Relaxed structures: Bi3InSe6

In Bi3InSe6, every In atom was replaced by Al, Ga or Sb. Each began in the structure of Bi3InSe6, and the atoms and the lattice relaxed within its symmetry.

Bi3InSe6 (R3m), relaxed in rVV10 (our DFT code):
{"group": "R3m", "cell": {"a": 4.191, "c": 57.243}, "sites": [["Bi", "3a", 0, 0, 0.4964], ["Bi", "3a", 0, 0, 0.8987], ["Bi", "3a", 0, 0, 0.9997], ["In", "3a", 0, 0, 0.3994], ["Se", "3a", 0, 0, 0.0889], ["Se", "3a", 0, 0, 0.1979], ["Se", "3a", 0, 0, 0.3051], ["Se", "3a", 0, 0, 0.5936], ["Se", "3a", 0, 0, 0.7012], ["Se", "3a", 0, 0, 0.8018]]}

Bi3InSe6 (R3m), relaxed in vdW-DF3-opt2 (Quantum ESPRESSO):
{"group": "R3m", "cell": {"a": 4.125, "c": 56.92}, "sites": [["Bi", "3a", 0, 0, 0.4967], ["Bi", "3a", 0, 0, 0.8985], ["Bi", "3a", 0, 0, 0.9999], ["In", "3a", 0, 0, 0.399], ["Se", "3a", 0, 0, 0.0885], ["Se", "3a", 0, 0, 0.1979], ["Se", "3a", 0, 0, 0.3054], ["Se", "3a", 0, 0, 0.5934], ["Se", "3a", 0, 0, 0.7012], ["Se", "3a", 0, 0, 0.8021]]}

Bi3InSe6 (R3m), relaxed in LDA (VASP):
{"group": "R3m", "cell": {"a": 4.067, "c": 55.132}, "sites": [["Bi", "3a", 0, 0, 0.0004], ["Bi", "3a", 0, 0, 0.1009], ["Bi", "3a", 0, 0, 0.5038], ["In", "3a", 0, 0, 0.6007], ["Se", "3a", 0, 0, 0.1991], ["Se", "3a", 0, 0, 0.2986], ["Se", "3a", 0, 0, 0.4053], ["Se", "3a", 0, 0, 0.6958], ["Se", "3a", 0, 0, 0.802], ["Se", "3a", 0, 0, 0.9107]]}

Bi3InSe6 (R3m), relaxed in r2SCAN+D3(BJ)+SOC (our DFT code):
{"group": "R3m", "cell": {"a": 4.098, "c": 57.652}, "sites": [["Bi", "3a", 0, 0, 0.0003], ["Bi", "3a", 0, 0, 0.4971], ["Bi", "3a", 0, 0, 0.8982], ["In", "3a", 0, 0, 0.3985], ["Se", "3a", 0, 0, 0.0873], ["Se", "3a", 0, 0, 0.198], ["Se", "3a", 0, 0, 0.3063], ["Se", "3a", 0, 0, 0.5926], ["Se", "3a", 0, 0, 0.7015], ["Se", "3a", 0, 0, 0.803]]}

Bi3InSe6 (R3m), relaxed in HSE06+D3(BJ) (our DFT code):
{"group": "R3m", "cell": {"a": 4.045, "c": 56.012}, "sites": [["Bi", "3a", 0, 0, 0.4967], ["Bi", "3a", 0, 0, 0.8987], ["Bi", "3a", 0, 0, 0.9998], ["In", "3a", 0, 0, 0.399], ["Se", "3a", 0, 0, 0.0883], ["Se", "3a", 0, 0, 0.198], ["Se", "3a", 0, 0, 0.3053], ["Se", "3a", 0, 0, 0.5935], ["Se", "3a", 0, 0, 0.7012], ["Se", "3a", 0, 0, 0.8021]]}

Bi3InSe6 (R3m), relaxed in optB88-vdW (CP2K):
{"group": "R3m", "cell": {"a": 4.189, "c": 57.694}, "sites": [["Bi", "3a", 0, 0, 0.0001], ["Bi", "3a", 0, 0, 0.1015], ["Bi", "3a", 0, 0, 0.5034], ["In", "3a", 0, 0, 0.601], ["Se", "3a", 0, 0, 0.1978], ["Se", "3a", 0, 0, 0.2986], ["Se", "3a", 0, 0, 0.4068], ["Se", "3a", 0, 0, 0.6944], ["Se", "3a", 0, 0, 0.8021], ["Se", "3a", 0, 0, 0.9117]]}

Bi3AlSe6 (R3m), relaxed in rVV10 (our DFT code):
{"group": "R3m", "cell": {"a": 4.093, "c": 57.768}, "sites": [["Al", "3a", 0, 0, 0.601], ["Bi", "3a", 0, 0, 0.1015], ["Bi", "3a", 0, 0, 0.5046], ["Bi", "3a", 0, 0, 0.9984], ["Se", "3a", 0, 0, 0.1996], ["Se", "3a", 0, 0, 0.2955], ["Se", "3a", 0, 0, 0.4061], ["Se", "3a", 0, 0, 0.6933], ["Se", "3a", 0, 0, 0.8026], ["Se", "3a", 0, 0, 0.9147]]}

Bi3AlSe6 (R3m), relaxed in vdW-DF3-opt2 (Quantum ESPRESSO):
{"group": "R3m", "cell": {"a": 4.029, "c": 57.475}, "sites": [["Al", "3a", 0, 0, 0.6014], ["Bi", "3a", 0, 0, 0.1018], ["Bi", "3a", 0, 0, 0.5043], ["Bi", "3a", 0, 0, 0.9981], ["Se", "3a", 0, 0, 0.1993], ["Se", "3a", 0, 0, 0.2956], ["Se", "3a", 0, 0, 0.4063], ["Se", "3a", 0, 0, 0.6931], ["Se", "3a", 0, 0, 0.8026], ["Se", "3a", 0, 0, 0.9149]]}

Bi3AlSe6 (R3m), relaxed in LDA (VASP):
{"group": "R3m", "cell": {"a": 3.978, "c": 55.666}, "sites": [["Al", "3a", 0, 0, 0.6012], ["Bi", "3a", 0, 0, 0.1011], ["Bi", "3a", 0, 0, 0.5047], ["Bi", "3a", 0, 0, 0.9987], ["Se", "3a", 0, 0, 0.2004], ["Se", "3a", 0, 0, 0.2955], ["Se", "3a", 0, 0, 0.4048], ["Se", "3a", 0, 0, 0.6943], ["Se", "3a", 0, 0, 0.8024], ["Se", "3a", 0, 0, 0.9142]]}

Bi3AlSe6 (R3m), relaxed in r2SCAN+D3(BJ)+SOC (our DFT code):
{"group": "R3m", "cell": {"a": 4.002, "c": 58.102}, "sites": [["Al", "3a", 0, 0, 0.6018], ["Bi", "3a", 0, 0, 0.1021], ["Bi", "3a", 0, 0, 0.504], ["Bi", "3a", 0, 0, 0.9978], ["Se", "3a", 0, 0, 0.1986], ["Se", "3a", 0, 0, 0.2953], ["Se", "3a", 0, 0, 0.4071], ["Se", "3a", 0, 0, 0.6922], ["Se", "3a", 0, 0, 0.8026], ["Se", "3a", 0, 0, 0.9158]]}

Bi3AlSe6 (R3m), relaxed in HSE06+D3(BJ) (our DFT code):
{"group": "R3m", "cell": {"a": 3.951, "c": 56.348}, "sites": [["Al", "3a", 0, 0, 0.3986], ["Bi", "3a", 0, 0, 0.0017], ["Bi", "3a", 0, 0, 0.4956], ["Bi", "3a", 0, 0, 0.8986], ["Se", "3a", 0, 0, 0.0851], ["Se", "3a", 0, 0, 0.1975], ["Se", "3a", 0, 0, 0.3066], ["Se", "3a", 0, 0, 0.5941], ["Se", "3a", 0, 0, 0.7043], ["Se", "3a", 0, 0, 0.8004]]}

Bi3GaSe6 (R3m), unstable to distortion according to a learned potential, relaxed in rVV10 (our DFT code):
{"group": "R3m", "cell": {"a": 4.132, "c": 56.96}, "sites": [["Bi", "3a", 0, 0, 0.1014], ["Bi", "3a", 0, 0, 0.505], ["Bi", "3a", 0, 0, 0.9984], ["Ga", "3a", 0, 0, 0.6], ["Se", "3a", 0, 0, 0.2002], ["Se", "3a", 0, 0, 0.2968], ["Se", "3a", 0, 0, 0.406], ["Se", "3a", 0, 0, 0.6937], ["Se", "3a", 0, 0, 0.803], ["Se", "3a", 0, 0, 0.913]]}

Bi3GaSe6 (R3m), unstable to distortion according to a learned potential, relaxed in vdW-DF3-opt2 (Quantum ESPRESSO):
{"group": "R3m", "cell": {"a": 4.062, "c": 56.589}, "sites": [["Bi", "3a", 0, 0, 0.002], ["Bi", "3a", 0, 0, 0.4951], ["Bi", "3a", 0, 0, 0.8983], ["Ga", "3a", 0, 0, 0.3997], ["Se", "3a", 0, 0, 0.0868], ["Se", "3a", 0, 0, 0.1969], ["Se", "3a", 0, 0, 0.3067], ["Se", "3a", 0, 0, 0.5938], ["Se", "3a", 0, 0, 0.7035], ["Se", "3a", 0, 0, 0.7998]]}

Bi3GaSe6 (R3m), unstable to distortion according to a learned potential, relaxed in LDA (VASP):
{"group": "R3m", "cell": {"a": 3.999, "c": 54.883}, "sites": [["Bi", "3a", 0, 0, 0.0017], ["Bi", "3a", 0, 0, 0.4946], ["Bi", "3a", 0, 0, 0.8989], ["Ga", "3a", 0, 0, 0.3999], ["Se", "3a", 0, 0, 0.0873], ["Se", "3a", 0, 0, 0.197], ["Se", "3a", 0, 0, 0.3055], ["Se", "3a", 0, 0, 0.5953], ["Se", "3a", 0, 0, 0.7038], ["Se", "3a", 0, 0, 0.7984]]}

Bi3GaSe6 (R3m), unstable to distortion according to a learned potential, relaxed in r2SCAN+D3(BJ)+SOC (our DFT code):
{"group": "R3m", "cell": {"a": 4.027, "c": 57.539}, "sites": [["Bi", "3a", 0, 0, 0.1021], ["Bi", "3a", 0, 0, 0.5043], ["Bi", "3a", 0, 0, 0.9977], ["Ga", "3a", 0, 0, 0.6011], ["Se", "3a", 0, 0, 0.199], ["Se", "3a", 0, 0, 0.2962], ["Se", "3a", 0, 0, 0.4071], ["Se", "3a", 0, 0, 0.6924], ["Se", "3a", 0, 0, 0.8029], ["Se", "3a", 0, 0, 0.9147]]}

Bi3GaSe6 (R3m), unstable to distortion according to a learned potential, relaxed in HSE06+D3(BJ) (our DFT code):
{"group": "R3m", "cell": {"a": 3.975, "c": 55.931}, "sites": [["Bi", "3a", 0, 0, 0.0018], ["Bi", "3a", 0, 0, 0.4954], ["Bi", "3a", 0, 0, 0.8986], ["Ga", "3a", 0, 0, 0.3992], ["Se", "3a", 0, 0, 0.086], ["Se", "3a", 0, 0, 0.1972], ["Se", "3a", 0, 0, 0.3066], ["Se", "3a", 0, 0, 0.594], ["Se", "3a", 0, 0, 0.7035], ["Se", "3a", 0, 0, 0.8001]]}

Bi3SbSe6 (R3m), relaxed in r2SCAN+D3(BJ) (our DFT code):
{"group": "R3m", "cell": {"a": 4.111, "c": 58.428}, "sites": [["Bi", "3a", 0, 0, 0.498], ["Bi", "3a", 0, 0, 0.8978], ["Bi", "3a", 0, 0, 0.9997], ["Sb", "3a", 0, 0, 0.3978], ["Se", "3a", 0, 0, 0.0901], ["Se", "3a", 0, 0, 0.1979], ["Se", "3a", 0, 0, 0.3061], ["Se", "3a", 0, 0, 0.5913], ["Se", "3a", 0, 0, 0.6996], ["Se", "3a", 0, 0, 0.8044]]}

Bi3SbSe6 (R3m), relaxed in rVV10 (our DFT code):
{"group": "R3m", "cell": {"a": 4.206, "c": 57.734}, "sites": [["Bi", "3a", 0, 0, 0.0013], ["Bi", "3a", 0, 0, 0.1013], ["Bi", "3a", 0, 0, 0.5028], ["Sb", "3a", 0, 0, 0.6013], ["Se", "3a", 0, 0, 0.1972], ["Se", "3a", 0, 0, 0.3005], ["Se", "3a", 0, 0, 0.4069], ["Se", "3a", 0, 0, 0.6957], ["Se", "3a", 0, 0, 0.8021], ["Se", "3a", 0, 0, 0.9082]]}

Bi3SbSe6 (R3m), relaxed in vdW-DF3-opt2 (Quantum ESPRESSO):
{"group": "R3m", "cell": {"a": 4.14, "c": 57.358}, "sites": [["Bi", "3a", 0, 0, 0.001], ["Bi", "3a", 0, 0, 0.1016], ["Bi", "3a", 0, 0, 0.5026], ["Sb", "3a", 0, 0, 0.6016], ["Se", "3a", 0, 0, 0.1971], ["Se", "3a", 0, 0, 0.3005], ["Se", "3a", 0, 0, 0.4071], ["Se", "3a", 0, 0, 0.6955], ["Se", "3a", 0, 0, 0.8022], ["Se", "3a", 0, 0, 0.9083]]}

Bi3SbSe6 (R3m), relaxed in LDA (VASP):
{"group": "R3m", "cell": {"a": 4.082, "c": 55.622}, "sites": [["Bi", "3a", 0, 0, 0.4969], ["Bi", "3a", 0, 0, 0.8989], ["Bi", "3a", 0, 0, 0.9986], ["Sb", "3a", 0, 0, 0.3988], ["Se", "3a", 0, 0, 0.0926], ["Se", "3a", 0, 0, 0.1979], ["Se", "3a", 0, 0, 0.3034], ["Se", "3a", 0, 0, 0.5941], ["Se", "3a", 0, 0, 0.6997], ["Se", "3a", 0, 0, 0.8017]]}

Bi3SbSe6 (R3m), relaxed in r2SCAN+D3(BJ)+SOC (our DFT code):
{"group": "R3m", "cell": {"a": 4.116, "c": 57.942}, "sites": [["Bi", "3a", 0, 0, 0.4977], ["Bi", "3a", 0, 0, 0.8981], ["Bi", "3a", 0, 0, 0.9994], ["Sb", "3a", 0, 0, 0.398], ["Se", "3a", 0, 0, 0.0906], ["Se", "3a", 0, 0, 0.1979], ["Se", "3a", 0, 0, 0.3053], ["Se", "3a", 0, 0, 0.5921], ["Se", "3a", 0, 0, 0.6998], ["Se", "3a", 0, 0, 0.8037]]}

Bi3SbSe6 (R3m), relaxed in HSE06+D3(BJ) (our DFT code):
{"group": "R3m", "cell": {"a": 4.059, "c": 56.375}, "sites": [["Bi", "3a", 0, 0, 0.4973], ["Bi", "3a", 0, 0, 0.8987], ["Bi", "3a", 0, 0, 0.9989], ["Sb", "3a", 0, 0, 0.3985], ["Se", "3a", 0, 0, 0.0915], ["Se", "3a", 0, 0, 0.1979], ["Se", "3a", 0, 0, 0.3044], ["Se", "3a", 0, 0, 0.5931], ["Se", "3a", 0, 0, 0.6996], ["Se", "3a", 0, 0, 0.8028]]}

Bi3SbSe6 (R3m), relaxed in optB88-vdW (CP2K):
{"group": "R3m", "cell": {"a": 4.21, "c": 58.088}, "sites": [["Bi", "3a", 0, 0, 0.4973], ["Bi", "3a", 0, 0, 0.8985], ["Bi", "3a", 0, 0, 0.9989], ["Sb", "3a", 0, 0, 0.3985], ["Se", "3a", 0, 0, 0.0916], ["Se", "3a", 0, 0, 0.1979], ["Se", "3a", 0, 0, 0.3047], ["Se", "3a", 0, 0, 0.5927], ["Se", "3a", 0, 0, 0.6995], ["Se", "3a", 0, 0, 0.8031]]}

Bi3GaSe6 (R3m), held on the lattice of Bi3InSe6, relaxed in r2SCAN+D3(BJ) (our DFT code):
{"group": "R3m", "cell": {"a": 4.094, "c": 57.976}, "sites": [["Bi", "3a", 0, 0, 0.1028], ["Bi", "3a", 0, 0, 0.5038], ["Bi", "3a", 0, 0, 0.9969], ["Ga", "3a", 0, 0, 0.6014], ["Se", "3a", 0, 0, 0.1977], ["Se", "3a", 0, 0, 0.2965], ["Se", "3a", 0, 0, 0.4088], ["Se", "3a", 0, 0, 0.6907], ["Se", "3a", 0, 0, 0.8032], ["Se", "3a", 0, 0, 0.9156]]}

Bi3GaSe6 (R3m), held on the lattice of Bi3InSe6, relaxed in rVV10 (our DFT code):
{"group": "R3m", "cell": {"a": 4.191, "c": 57.244}, "sites": [["Bi", "3a", 0, 0, 0.0018], ["Bi", "3a", 0, 0, 0.4954], ["Bi", "3a", 0, 0, 0.8983], ["Ga", "3a", 0, 0, 0.3998], ["Se", "3a", 0, 0, 0.0865], ["Se", "3a", 0, 0, 0.1969], ["Se", "3a", 0, 0, 0.3071], ["Se", "3a", 0, 0, 0.5932], ["Se", "3a", 0, 0, 0.703], ["Se", "3a", 0, 0, 0.8006]]}

Bi3GaSe6 (R3m), held on the lattice of Bi3InSe6, relaxed in vdW-DF3-opt2 (Quantum ESPRESSO):
{"group": "R3m", "cell": {"a": 4.125, "c": 56.911}, "sites": [["Bi", "3a", 0, 0, 0.0024], ["Bi", "3a", 0, 0, 0.4955], ["Bi", "3a", 0, 0, 0.8978], ["Ga", "3a", 0, 0, 0.3994], ["Se", "3a", 0, 0, 0.0861], ["Se", "3a", 0, 0, 0.1968], ["Se", "3a", 0, 0, 0.3077], ["Se", "3a", 0, 0, 0.5928], ["Se", "3a", 0, 0, 0.7034], ["Se", "3a", 0, 0, 0.8007]]}

Bi3GaSe6 (R3m), held on the lattice of Bi3InSe6, relaxed in LDA (VASP):
{"group": "R3m", "cell": {"a": 4.067, "c": 55.158}, "sites": [["Bi", "3a", 0, 0, 0.002], ["Bi", "3a", 0, 0, 0.4951], ["Bi", "3a", 0, 0, 0.8985], ["Ga", "3a", 0, 0, 0.3996], ["Se", "3a", 0, 0, 0.0864], ["Se", "3a", 0, 0, 0.197], ["Se", "3a", 0, 0, 0.3065], ["Se", "3a", 0, 0, 0.5943], ["Se", "3a", 0, 0, 0.7036], ["Se", "3a", 0, 0, 0.7995]]}

Bi3GaSe6 (R3m), held on the lattice of Bi3InSe6, relaxed in r2SCAN+D3(BJ)+SOC (our DFT code):
{"group": "R3m", "cell": {"a": 4.098, "c": 57.652}, "sites": [["Bi", "3a", 0, 0, 0.0027], ["Bi", "3a", 0, 0, 0.4961], ["Bi", "3a", 0, 0, 0.8975], ["Ga", "3a", 0, 0, 0.3986], ["Se", "3a", 0, 0, 0.0846], ["Se", "3a", 0, 0, 0.197], ["Se", "3a", 0, 0, 0.3086], ["Se", "3a", 0, 0, 0.592], ["Se", "3a", 0, 0, 0.7036], ["Se", "3a", 0, 0, 0.8018]]}

Bi3GaSe6 (R3m), held on the lattice of Bi3InSe6, relaxed in HSE06+D3(BJ) (our DFT code):
{"group": "R3m", "cell": {"a": 4.045, "c": 56.014}, "sites": [["Bi", "3a", 0, 0, 0.0021], ["Bi", "3a", 0, 0, 0.4958], ["Bi", "3a", 0, 0, 0.8983], ["Ga", "3a", 0, 0, 0.399], ["Se", "3a", 0, 0, 0.0853], ["Se", "3a", 0, 0, 0.1972], ["Se", "3a", 0, 0, 0.3074], ["Se", "3a", 0, 0, 0.5932], ["Se", "3a", 0, 0, 0.7033], ["Se", "3a", 0, 0, 0.8011]]}
